PbSi4GeC4 (Cm)

This crystal was derived from SnSi4Ge5 (Imm2; itself made from SiGe by substitution) by replacing 80% of the Ge by C in an ordered pattern, then replacing Sn by Pb.

We optimised the atoms and lattice with plane-wave r2SCAN, keeping the symmetry. For comparison we relaxed it with the hybrid HSE06 and PBEsol.

Computing times, on virtual CPUs of a shared AMD EPYC server
Method | k-points | One run
r2SCAN | 10×7×10 | 3.2 min on 1 CPU
PBEsol | 10×7×10 | 2 min on 1 CPU
r2SCAN+SOC | 10×7×10 | 4 min on 2 CPUs
HSE06 | 10×7×10 | 2.2 min on 8 CPUs
One run is the wall time to compute the 10-atom cell from scratch, at fixed geometry with those k-points, plus any analysis of its bands, orbitals and charges, which differs between methods.

The formation energy's elemental references include diamond-cubic C. HSE06 tends to make a metal's bands too wide and its moments too large, so a GGA is often nearer to measurement. The density of states is a broadened average over interpolated bands, and can be 20% or more from the value at the Fermi level itself.

The crystal is monoclinic (Cm). Its primitive cell in extended XYZ format, in Å:
10
Lattice="-3.2809 0 0 0 -0.0351 -4.8468 1.6404 -8.4797 -2.4852" pbc="T T T"
Si -1.64 -1.815 -2.529
Si 0 -3.216 -4.943
Si -1.64 -4.964 -2.004
Si 0 -7.004 -5
C -1.64 -0.158 -1.65
C 0 -1.906 -3.587
C -1.64 -3.217 -1.172
C -1.64 -6.674 -5.939
Ge 0 -5.132 -3.614
Pb -1.64 -8.462 -2.587

At 0 K, r2SCAN finds no imaginary vibration at the zone centre. In r2SCAN it is unstable against its elements.

Property | r2SCAN | HSE06 | PBEsol
Formation energy (eV/atom) | 0.280 | 0.347 | 0.319
Volume per atom (Å³) | 13.46 | 13.32 | 13.37
Bulk modulus (GPa) | n/a | n/a | 152
Density of states at E_F (states/eV per atom) | 0.12 | 0.09 | 0.13
Shear modulus (GPa) | n/a | n/a | 83
Debye temperature from elasticity (K) | n/a | n/a | 545

It has no band gap in r2SCAN. It has none in HSE06 either. The tight-binding model GFN1-xTB has no result, as it failed a test of convergence.